Computed properties of Y6InGa2P3 (C2/m)

Y6InGa2P3 was modelled from Y2InP (R-3m) by replacing 66.7% of the In by Ga in an ordered pattern.

Structure relaxed by PBEsol in a DFT program. Relaxed separately: the machine-learned potential PET-OMat-S and r2SCAN.

Computing times, on virtual CPUs of a shared AMD EPYC server
Method | k-points | One run
PBEsol | 6×6×4 | 73 s on 1 CPU
r2SCAN | 6×6×4 | 62 s on 1 CPU
PET-OMat-S | n/a | under 1 s on 1 CPU
One run is the wall time to compute the 12-atom cell from scratch, at fixed geometry with those k-points, plus any analysis of its bands, orbitals and charges, which differs between methods.

The formation energy's elemental references include orthorhombic P. The density of states is a broadened average over interpolated bands, and can be 20% or more from the value at the Fermi level itself.

data_Y6InGa2P3
_symmetry_space_group_name_H-M 'C2/m'
_symmetry_Int_Tables_number 12
_cell_length_a 6.7
_cell_length_b 11.58
_cell_length_c 7.75
_cell_angle_alpha 90
_cell_angle_beta 106.67
_cell_angle_gamma 90
loop_
_atom_site_label
_atom_site_fract_x
_atom_site_fract_y
_atom_site_fract_z
P1 0 0.1645 0.5
P2 0 0.5 0.5
Y1 0.2653 0.1699 0.2855
Y2 0.2452 0 0.7158
Ga1 0 0.3322 0
In1 0 0 0

Property | Method and value
Formation energy (eV/atom) | PBEsol gives −1.056, PET-OMat-S gives −1.039, r2SCAN gives −1.178
Volume per atom (Å³) | PBEsol gives 24.00, PET-OMat-S gives 25.05, r2SCAN gives 25.02
Bulk modulus (GPa) | PBEsol gives 69, PET-OMat-S gives 62, r2SCAN gives 67
Density of states within 0.4 eV of E_F (states/eV per atom) | PBEsol gives 0.49, r2SCAN gives 0.44
Shear modulus (GPa) | PBEsol gives 37, PET-OMat-S gives 38, r2SCAN gives 38
Debye temperature from elasticity (K) | PBEsol gives 312, PET-OMat-S gives 317, r2SCAN gives 316

It has no band gap in PBEsol.

At 0 K, PBEsol finds no imaginary vibration at the zone centre. Its PBEsol energy of mixing from Y2InP and Y2GaP in the R-3m structure is +10 meV/atom.